Orthorhombic TiV2C from first principles

This crystal was built from NbV2C (Cmcm) by replacing Nb by Ti.

Our DFT code relaxed the cell in r2SCAN, with our DFT code's soft PAW datasets, plane waves to 500 eV, Gaussian smearing of 0.1 eV. A copy was also relaxed with the hybrid HSE06 (our DFT code) and PBEsol (our DFT code).

Computing times, on virtual CPUs of a shared AMD EPYC server
Method | k-points | One run
r2SCAN (our DFT code) | 12×12×5 | 65 s on 1 CPU
PBEsol (our DFT code) | 12×12×5 | 44 s on 1 CPU
mBEEF (VASP) | 12×12×5 | not given
r2SCAN+SOC (our DFT code) | 12×12×5 | 81 s on 2 CPUs
HSE06 (our DFT code) | 10×10×4 | 58 s on 4 CPUs
HISS+SOC (our DFT code) | 10×10×4 | 3.8 min on 16 CPUs
One run is the wall time to compute the 8-atom cell from scratch, at fixed geometry with those k-points, plus any analysis of its bands, orbitals and charges, which differs between methods.

The formation energy's elemental references include diamond-cubic C. The resistivity is only the part that phonons cause in a perfect, ordered crystal, by the Boltzmann equation with harmonic phonons and no thermal expansion. In tests, half of 74 compounds measured 1.1 to 2 times r2SCAN's value, or 1.2 to 2.1 times PBEsol's, in part from their defects. A quarter measured more, carbides often several times as much, and a few about a third less than was computed. The mean over directions is the inverse of the mean conductivity, and is near a polycrystal's value. HSE06 tends to make a metal's bands too wide and its moments too large, so a GGA is often nearer to measurement.

The crystal is orthorhombic (Cmcm). Its primitive cell in extended XYZ format, in Å:
8
Lattice="1.5336 -4.3613 0 1.5336 4.3613 0 0 0 6.8478" pbc="T T T"
C 1.534 2.292 1.712
C 1.534 -2.292 5.136
V 1.534 -1.33 0.388
V 1.534 1.33 6.46
V 1.534 1.33 3.812
V 1.534 -1.33 3.036
Ti 1.534 -3.91 1.712
Ti 1.534 3.91 5.136

At 0 K, r2SCAN finds no imaginary vibration in a supercell of 256 atoms.

Method | Formation energy (eV/atom) | Volume per atom (Å³) | Resistivity from phonons at 300 K (mean over directions), in μΩ cm | Bulk modulus (GPa)
r2SCAN | −0.471 | 11.45 | 48.0 | n/a
HSE06 | −0.517 | 11.28 | n/a | n/a
PBEsol | −0.441 | 11.20 | 41.3 | 230

It has no band gap in r2SCAN, and the states at the Fermi level are mainly V d. It has none in HSE06 or HISS+SOC either.